Relaxed structures: La4GePTe2

In La4GePTe2, a fraction x of the La atoms was replaced by Y. Every composition used one cell of 8 atoms with 4 of these sites, and the atoms and the lattice relaxed.

La4GePTe2 (P2/m), relaxed in optPBE-vdW (VASP):
{"group": "P2/m", "cell": {"a": 7.7, "b": 4.453, "c": 7.911, "beta": 108.99}, "sites": [["Ge", "1a", 0, 0, 0], ["La", "2m", 0.2617, 0, 0.7803], ["La", "2n", 0.2425, 0.5, 0.2227], ["P", "1e", 0.5, 0.5, 0], ["Te", "1f", 0, 0.5, 0.5], ["Te", "1g", 0.5, 0, 0.5]]}

La4GePTe2 (P2/m), relaxed in r2SCAN+D3(BJ)+SOC (our DFT code):
{"group": "P2/m", "cell": {"a": 7.648, "b": 4.423, "c": 7.852, "beta": 109.0}, "sites": [["Ge", "1a", 0, 0, 0], ["La", "2m", 0.2611, 0, 0.7797], ["La", "2n", 0.2424, 0.5, 0.2232], ["P", "1e", 0.5, 0.5, 0], ["Te", "1f", 0, 0.5, 0.5], ["Te", "1g", 0.5, 0, 0.5]]}

La4GePTe2 (P2/m), relaxed in WC (SIESTA):
{"group": "P2/m", "cell": {"a": 7.591, "b": 4.388, "c": 7.806, "beta": 108.97}, "sites": [["Ge", "1a", 0, 0, 0], ["La", "2m", 0.2617, 0, 0.7791], ["La", "2n", 0.2433, 0.5, 0.2241], ["P", "1e", 0.5, 0.5, 0], ["Te", "1f", 0, 0.5, 0.5], ["Te", "1g", 0.5, 0, 0.5]]}

La3YGePTe2 (Pm), relaxed in PBEsol (our DFT code):
{"group": "Pm", "cell": {"a": 7.464, "b": 4.32, "c": 7.667, "beta": 108.88}, "sites": [["Ge", "1a", 0.0028, 0, 0.9958], ["La", "1a", 0.7379, 0, 0.2206], ["La", "1b", 0.2444, 0.5, 0.2227], ["La", "1b", 0.7552, 0.5, 0.7715], ["P", "1b", 0.4921, 0.5, 0.9904], ["Te", "1a", 0.4927, 0, 0.5049], ["Te", "1b", 0.0118, 0.5, 0.5097], ["Y", "1a", 0.2632, 0, 0.7843]]}

La2Y2GePTe2 (P2/m), relaxed in PBEsol (our DFT code):
{"group": "P2/m", "cell": {"a": 7.376, "b": 4.259, "c": 7.592, "beta": 109.09}, "sites": [["Ge", "1a", 0, 0, 0], ["La", "2m", 0.2616, 0, 0.777], ["P", "1e", 0.5, 0.5, 0], ["Te", "1f", 0, 0.5, 0.5], ["Te", "1g", 0.5, 0, 0.5], ["Y", "2n", 0.2397, 0.5, 0.2168]]}

La2Y2GePTe2 (P2/m), relaxed in optPBE-vdW (VASP):
{"group": "P2/m", "cell": {"a": 7.501, "b": 4.329, "c": 7.734, "beta": 109.08}, "sites": [["Ge", "1a", 0, 0, 0], ["La", "2m", 0.2618, 0, 0.7785], ["P", "1e", 0.5, 0.5, 0], ["Te", "1f", 0, 0.5, 0.5], ["Te", "1g", 0.5, 0, 0.5], ["Y", "2n", 0.2379, 0.5, 0.2138]]}

La2Y2GePTe2 (P2/m), relaxed in r2SCAN+D3(BJ)+SOC (our DFT code):
{"group": "P2/m", "cell": {"a": 7.448, "b": 4.299, "c": 7.669, "beta": 109.1}, "sites": [["Ge", "1a", 0, 0, 0], ["La", "2m", 0.2613, 0, 0.778], ["P", "1e", 0.5, 0.5, 0], ["Te", "1f", 0, 0.5, 0.5], ["Te", "1g", 0.5, 0, 0.5], ["Y", "2n", 0.2379, 0.5, 0.2149]]}

La2Y2GePTe2 (P2/m), relaxed in HSE06 (our DFT code):
{"group": "P2/m", "cell": {"a": 7.465, "b": 4.307, "c": 7.678, "beta": 109.13}, "sites": [["Ge", "1a", 0, 0, 0], ["La", "2m", 0.2615, 0, 0.7781], ["P", "1e", 0.5, 0.5, 0], ["Te", "1f", 0, 0.5, 0.5], ["Te", "1g", 0.5, 0, 0.5], ["Y", "2n", 0.2382, 0.5, 0.2148]]}

La2Y2GePTe2 (P2/m), relaxed in WC (SIESTA):
{"group": "P2/m", "cell": {"a": 7.394, "b": 4.27, "c": 7.621, "beta": 109.06}, "sites": [["Ge", "1a", 0, 0, 0], ["La", "2m", 0.2616, 0, 0.7779], ["P", "1e", 0.5, 0.5, 0], ["Te", "1f", 0, 0.5, 0.5], ["Te", "1g", 0.5, 0, 0.5], ["Y", "2n", 0.2393, 0.5, 0.2164]]}

LaY3GePTe2 (Pm), relaxed in PBEsol (our DFT code):
{"group": "Pm", "cell": {"a": 7.265, "b": 4.191, "c": 7.468, "beta": 109.02}, "sites": [["Ge", "1a", 0.9981, 0, 0.0046], ["La", "1a", 0.2614, 0, 0.7766], ["P", "1b", 0.5072, 0.5, 0.0092], ["Te", "1a", 0.5077, 0, 0.4955], ["Te", "1b", 0.9872, 0.5, 0.4896], ["Y", "1a", 0.7371, 0, 0.2166], ["Y", "1b", 0.2415, 0.5, 0.2219], ["Y", "1b", 0.7597, 0.5, 0.7859]]}

Y4GePTe2 (P2/m), relaxed in PBEsol (our DFT code):
{"group": "P2/m", "cell": {"a": 7.156, "b": 4.131, "c": 7.355, "beta": 108.94}, "sites": [["Ge", "1a", 0, 0, 0], ["P", "1e", 0.5, 0.5, 0], ["Te", "1f", 0, 0.5, 0.5], ["Te", "1g", 0.5, 0, 0.5], ["Y", "2m", 0.2632, 0, 0.7841], ["Y", "2n", 0.2418, 0.5, 0.2194]]}

Y4GePTe2 (P2/m), relaxed in optPBE-vdW (VASP):
{"group": "P2/m", "cell": {"a": 7.272, "b": 4.201, "c": 7.483, "beta": 108.93}, "sites": [["Ge", "1a", 0, 0, 0], ["P", "1e", 0.5, 0.5, 0], ["Te", "1f", 0, 0.5, 0.5], ["Te", "1g", 0.5, 0, 0.5], ["Y", "2m", 0.2632, 0, 0.786], ["Y", "2n", 0.2404, 0.5, 0.2171]]}

Y4GePTe2 (P2/m), relaxed in HSE06 (our DFT code):
{"group": "P2/m", "cell": {"a": 7.235, "b": 4.181, "c": 7.423, "beta": 108.91}, "sites": [["Ge", "1a", 0, 0, 0], ["P", "1e", 0.5, 0.5, 0], ["Te", "1f", 0, 0.5, 0.5], ["Te", "1g", 0.5, 0, 0.5], ["Y", "2m", 0.2628, 0, 0.7849], ["Y", "2n", 0.2405, 0.5, 0.218]]}
